Computed properties of Ti3Mo2Pt (Cmmm)

The starting structure is a calculated one from the Alexandria database (agm005705771).

Method
The geometry is from r2SCAN (our DFT code, 500 eV cutoff) under symmetry constraints. Single-point runs followed with the hybrid HSE06 (our DFT code). Values from PBEsol (our DFT code) and the machine-learned potential MACE-MPA-0 follow a separate relaxation.

Computing times, on virtual CPUs of a shared AMD EPYC server
Method | k-points | One run
r2SCAN (our DFT code) | 7×7×5 | 83 s on 1 CPU
r2SCAN (VASP) | 7×7×5 | not given
PBEsol (our DFT code) | 7×7×5 | 70 s on 1 CPU
OFR2 (VASP) | 7×7×5 | not given
r2SCAN+SOC (our DFT code) | 7×7×5 | 1.9 min on 4 CPUs
MS-PBEl (VASP) | 7×7×5 | not given
HSE06 (our DFT code) | 7×7×5 | 59 s on 8 CPUs
MACE-MPA-0 | n/a | under 1 s on 1 CPU
One run is the wall time to compute the 12-atom cell from scratch, at fixed geometry with those k-points, plus any analysis of its bands, orbitals and charges, which differs between methods.

HSE06 tends to make a metal's bands too wide and its moments too large, so a GGA is often nearer to measurement. The density of states is a broadened average over interpolated bands, and can be 20% or more from the value at the Fermi level itself.

Properties
Formation energy (eV/atom): r2SCAN gives −0.482, PBEsol gives −0.466, MACE-MPA-0 gives −0.460
Volume per atom (Å³): r2SCAN gives 15.51, PBEsol gives 15.15, MACE-MPA-0 gives 15.66
Bulk modulus (GPa): PBEsol gives 200, MACE-MPA-0 gives 171
Density of states within 0.4 eV of E_F (states/eV per atom): r2SCAN gives 0.79, HSE06 gives 0.64, PBEsol gives 0.82
Shear modulus (GPa): PBEsol gives 69, MACE-MPA-0 gives 55
Debye temperature from elasticity (K): PBEsol gives 361, MACE-MPA-0 gives 325
Highest phonon at Γ (cm⁻¹): PBEsol gives 324, MACE-MPA-0 gives 258

It has no band gap in r2SCAN, and the states at the Fermi level are mainly Ti d and Mo d. It has none in HSE06 either.

Stability
At 0 K, PBEsol finds no imaginary vibration at the zone centre.

Structure
Orthorhombic, Cmmm (No. 65), with a = 4.439 Å, b = 13.340 Å, c = 6.287 Å
Ti 4k (0, 0, 0.247), 8n (0, 0.3345, 0.244)
Mo 2b (0, 1/2, 0), 2c (0, 1/2, 1/2), 4i (0, 0.1682, 0)
Pt 4j (0, 0.1663, 1/2)